Relaxed structures: TaTi15Ru12Cu4

A second Ta atom was put on Ti sites at different distances from the first, in Ta-doped Ti4Ru3Cu. All runs used one cell of 32 atoms, in which the atoms and the lattice relaxed.

TaTi15Ru12Cu4 (Fmmm), relaxed in r2SCAN:
{"group": "Fmmm", "cell": {"a": 8.661, "b": 12.296, "c": 17.356}, "sites": [["Cu", "16o", 0.2456, 0.1311, 0], ["Ru", "16k", 0.25, 0.1248, 0.25], ["Ru", "16m", 0, 0.1251, 0.3752], ["Ru", "16m", 0, 0.1251, 0.1242], ["Ta", "4b", 0, 0, 0.5], ["Ti", "4a", 0, 0, 0], ["Ti", "8c", 0, 0.25, 0.25], ["Ti", "8h", 0, 0.2492, 0.5], ["Ti", "8i", 0, 0, 0.2493], ["Ti", "16j", 0.25, 0.25, 0.1263], ["Ti", "16n", 0.2497, 0, 0.1245]]}

TaTi15Ru12Cu4 (Fmmm), relaxed in PBEsol:
{"group": "Fmmm", "cell": {"a": 8.605, "b": 12.223, "c": 17.233}, "sites": [["Cu", "16o", 0.2452, 0.1309, 0], ["Ru", "16k", 0.25, 0.1248, 0.25], ["Ru", "16m", 0, 0.1251, 0.1241], ["Ru", "16m", 0, 0.1252, 0.3751], ["Ta", "4b", 0, 0, 0.5], ["Ti", "4a", 0, 0, 0], ["Ti", "8c", 0, 0.25, 0.25], ["Ti", "8h", 0, 0.249, 0.5], ["Ti", "8i", 0, 0, 0.2492], ["Ti", "16j", 0.25, 0.25, 0.1266], ["Ti", "16n", 0.2498, 0, 0.1247]]}

TaTi7Ru6Cu2 (Cm), close pair, relaxed in r2SCAN:
{"group": "Cm", "cell": {"a": 8.68, "b": 12.307, "c": 9.696, "beta": 116.22}, "sites": [["Cu", "4b", 0.01, 0.1342, 0.5058], ["Cu", "4b", 0.4966, 0.1334, 0.4997], ["Ru", "4b", 0.1216, 0.3745, 0.2487], ["Ru", "4b", 0.1243, 0.1254, 0.2507], ["Ru", "4b", 0.249, 0.3753, 0.9988], ["Ru", "4b", 0.2492, 0.1249, 0.9996], ["Ru", "4b", 0.3749, 0.1251, 0.7481], ["Ru", "4b", 0.3755, 0.375, 0.7492], ["Ta", "2a", 0.2504, 0.5, 0.5003], ["Ta", "2a", 0.3758, 0.5, 0.255], ["Ti", "2a", 0.0005, 0, 0], ["Ti", "2a", 0.1241, 0.5, 0.7467], ["Ti", "2a", 0.1253, 0, 0.7487], ["Ti", "2a", 0.2516, 0, 0.5007], ["Ti", "2a", 0.3743, 0, 0.2518], ["Ti", "2a", 0.4969, 0, 0.9968], ["Ti", "4b", 0.1275, 0.2506, 0.7536], ["Ti", "4b", 0.251, 0.2514, 0.4999], ["Ti", "4b", 0.372, 0.2498, 0.247], ["Ti", "4b", 0.499, 0.25, 0.999]]}

TaTi7Ru6Cu2 (Cm), close pair, relaxed in PBEsol:
{"group": "Cm", "cell": {"a": 8.626, "b": 12.234, "c": 9.621, "beta": 116.14}, "sites": [["Cu", "4b", 0.0115, 0.1343, 0.5065], ["Cu", "4b", 0.4964, 0.1334, 0.4995], ["Ru", "4b", 0.1203, 0.3742, 0.2483], ["Ru", "4b", 0.1243, 0.1256, 0.2509], ["Ru", "4b", 0.2487, 0.3753, 0.9986], ["Ru", "4b", 0.249, 0.1249, 0.9996], ["Ru", "4b", 0.375, 0.1251, 0.7477], ["Ru", "4b", 0.376, 0.3748, 0.7494], ["Ta", "2a", 0.2506, 0.5, 0.5002], ["Ta", "2a", 0.3752, 0.5, 0.2552], ["Ti", "2a", 0.0004, 0, 0.0003], ["Ti", "2a", 0.1246, 0.5, 0.7468], ["Ti", "2a", 0.1257, 0, 0.7491], ["Ti", "2a", 0.2517, 0, 0.5006], ["Ti", "2a", 0.3738, 0, 0.2515], ["Ti", "2a", 0.4967, 0, 0.9966], ["Ti", "4b", 0.1281, 0.2507, 0.7543], ["Ti", "4b", 0.2513, 0.2518, 0.4998], ["Ti", "4b", 0.3712, 0.2501, 0.2465], ["Ti", "4b", 0.4988, 0.25, 0.9989]]}

TaTi7Ru6Cu2 (Pmmm), middle pair, relaxed in r2SCAN:
{"group": "Pmmm", "cell": {"a": 4.338, "b": 6.155, "c": 8.693}, "sites": [["Cu", "2p", 0.5, 0.2696, 0.5], ["Ru", "2o", 0.5, 0.2495, 0], ["Ru", "4u", 0, 0.2504, 0.2506], ["Ta", "1c", 0, 0, 0.5], ["Ti", "1a", 0, 0, 0], ["Ti", "1e", 0, 0.5, 0], ["Ti", "1g", 0, 0.5, 0.5], ["Ti", "2s", 0.5, 0, 0.2523], ["Ti", "2t", 0.5, 0.5, 0.2459]]}

TaTi7Ru6Cu2 (Pmmm), middle pair, relaxed in PBEsol:
{"group": "Pmmm", "cell": {"a": 4.309, "b": 6.12, "c": 8.632}, "sites": [["Cu", "2p", 0.5, 0.27, 0.5], ["Ru", "2o", 0.5, 0.2493, 0], ["Ru", "4u", 0, 0.2509, 0.2504], ["Ta", "1c", 0, 0, 0.5], ["Ti", "1a", 0, 0, 0], ["Ti", "1e", 0, 0.5, 0], ["Ti", "1g", 0, 0.5, 0.5], ["Ti", "2s", 0.5, 0, 0.2521], ["Ti", "2t", 0.5, 0.5, 0.2452]]}

TaTi7Ru6Cu2 (C2/m), far pair, relaxed in r2SCAN:
{"group": "C2/m", "cell": {"a": 12.304, "b": 8.683, "c": 10.659, "beta": 125.23}, "sites": [["Cu", "8j", 0.1315, 0.2546, 0.4999], ["Ru", "4i", 0.0001, 0, 0.75], ["Ru", "4i", 0.0009, 0.5, 0.2522], ["Ru", "4i", 0.2491, 0, 0.7489], ["Ru", "4i", 0.2494, 0.5, 0.7488], ["Ru", "8j", 0.1257, 0.2494, 0], ["Ta", "2b", 0, 0.5, 0], ["Ta", "2c", 0, 0, 0.5], ["Ti", "2a", 0, 0, 0], ["Ti", "2d", 0, 0.5, 0.5], ["Ti", "4i", 0.2487, 0, 0.4993], ["Ti", "4i", 0.2495, 0, 0.0014], ["Ti", "8j", 0.1239, 0.2503, 0.7477], ["Ti", "8j", 0.1245, 0.2484, 0.2489]]}

TaTi7Ru6Cu2 (C2/m), far pair, relaxed in PBEsol:
{"group": "C2/m", "cell": {"a": 12.23, "b": 8.63, "c": 10.588, "beta": 125.25}, "sites": [["Cu", "8j", 0.1312, 0.2551, 0.4999], ["Ru", "4i", 0, 0, 0.7503], ["Ru", "4i", 0.0011, 0.5, 0.2528], ["Ru", "4i", 0.2491, 0, 0.7488], ["Ru", "4i", 0.2493, 0.5, 0.7485], ["Ru", "8j", 0.1259, 0.2491, 0], ["Ta", "2b", 0, 0.5, 0], ["Ta", "2c", 0, 0, 0.5], ["Ti", "2a", 0, 0, 0], ["Ti", "2d", 0, 0.5, 0.5], ["Ti", "4i", 0.2483, 0, 0.4991], ["Ti", "4i", 0.2497, 0, 0.0017], ["Ti", "8j", 0.1241, 0.2501, 0.7481], ["Ti", "8j", 0.1242, 0.2484, 0.2483]]}
